Sc3Rh2Pt (P4/mmm)

The starting structure is a calculated one from the Open Quantum Materials Database.

Method
The geometry is from r2SCAN (our DFT code, 500 eV cutoff) under symmetry constraints. Single-point runs followed with HLE17 (VASP). Values from PBEsol (our DFT code) and the machine-learned potential SevenNet-0 follow a separate relaxation.

Computing times, on virtual CPUs of a shared AMD EPYC server
Method | k-points | One run
r2SCAN (our DFT code) | 11×11×4 | 43 s on 1 CPU
r2SCAN (VASP) | 11×11×4 | not given
PBEsol (our DFT code) | 11×11×4 | 29 s on 1 CPU
r2SCAN+SOC (our DFT code) | 11×11×4 | 55 s on 2 CPUs
HLE17 (VASP) | 11×11×4 | not given
HSE06 (our DFT code) | 10×10×4 | 46 s on 6 CPUs
HSE12 (our DFT code) | 10×10×4 | 60 s on 6 CPUs
SevenNet-0 | n/a | under 1 s on 1 CPU
One run is the wall time to compute the 6-atom cell from scratch, at fixed geometry with those k-points, plus any analysis of its bands, orbitals and charges, which differs between methods.

HLE17 is the meta-GGA TPSS with its exchange raised by a quarter and its correlation halved, for band gaps. The density of states is a broadened average over interpolated bands, and can be 20% or more from the value at the Fermi level itself.

Structure
The crystal is tetragonal (P4/mmm). Its primitive cell in POSCAR format:
Sc3Rh2Pt
1.0
3.2284 0 0
0 3.2284 0
0 0 9.7572
Sc Rh Pt
3 2 1
Direct
0 0 0
0 0 0.3309
0 0 0.6691
0.5 0.5 0.1658
0.5 0.5 0.8342
0.5 0.5 0.5

Properties
Property | r2SCAN | PBEsol | SevenNet-0 | HLE17
Formation energy (eV/atom) | −1.168 | −1.068 | −1.126 | n/a
Volume per atom (Å³) | 16.95 | 16.57 | 17.35 | n/a
Bulk modulus (GPa) | n/a | 152 | 155 | n/a
Density of states at E_F (states/eV per atom) | 0.42 | 0.47 | n/a | 0.54

It has no band gap in r2SCAN, and the states at the Fermi level are mainly Sc d and Rh d. It has none in HSE06 or HSE12 either. With 15×15×5 k-points in place of 11×11×4, r2SCAN gives a density of states at E_F of 0.48 states/eV per atom.

Stability
At 0 K, PBEsol finds no imaginary vibration at the zone centre.